Relaxed structures: ZnGa2SnN4

In ZnGa2SnN4, every Ga atom was replaced by Al or In. Each began in the structure of ZnGa2SnN4, and the atoms and the lattice relaxed within its symmetry.

ZnGa2SnN4 (I-4), relaxed in PBEsol:
{"group": "I-4", "cell": {"a": 4.632, "c": 9.191}, "sites": [["Ga", "2b", 0, 0, 0.5], ["Ga", "2d", 0, 0.5, 0.75], ["N", "8g", 0.231, 0.2472, 0.6268], ["Sn", "2a", 0, 0, 0], ["Zn", "2c", 0, 0.5, 0.25]]}

ZnAl2SnN4 (I-4), relaxed in PBEsol:
{"group": "I-4", "cell": {"a": 4.568, "c": 9.054}, "sites": [["Al", "2b", 0, 0, 0.5], ["Al", "2d", 0, 0.5, 0.75], ["N", "8g", 0.2192, 0.2482, 0.6263], ["Sn", "2a", 0, 0, 0], ["Zn", "2c", 0, 0.5, 0.25]]}

ZnIn2SnN4 (I-4), relaxed in PBEsol:
{"group": "I-4", "cell": {"a": 4.875, "c": 9.707}, "sites": [["In", "2b", 0, 0, 0.5], ["In", "2d", 0, 0.5, 0.75], ["N", "8g", 0.2329, 0.2525, 0.1265], ["Sn", "2a", 0, 0, 0], ["Zn", "2c", 0, 0.5, 0.25]]}

ZnAl2SnN4 (I-4), held on the lattice of ZnGa2SnN4, relaxed in r2SCAN:
{"group": "I-4", "cell": {"a": 4.638, "c": 9.197}, "sites": [["Al", "2b", 0, 0, 0.5], ["Al", "2d", 0, 0.5, 0.75], ["N", "8g", 0.2177, 0.2505, 0.6253], ["Sn", "2a", 0, 0, 0], ["Zn", "2c", 0, 0.5, 0.25]]}

ZnAl2SnN4 (I-4), held on the lattice of ZnGa2SnN4, relaxed in PBEsol:
{"group": "I-4", "cell": {"a": 4.632, "c": 9.191}, "sites": [["Al", "2b", 0, 0, 0.5], ["Al", "2d", 0, 0.5, 0.75], ["N", "8g", 0.2191, 0.2494, 0.6259], ["Sn", "2a", 0, 0, 0], ["Zn", "2c", 0, 0.5, 0.25]]}
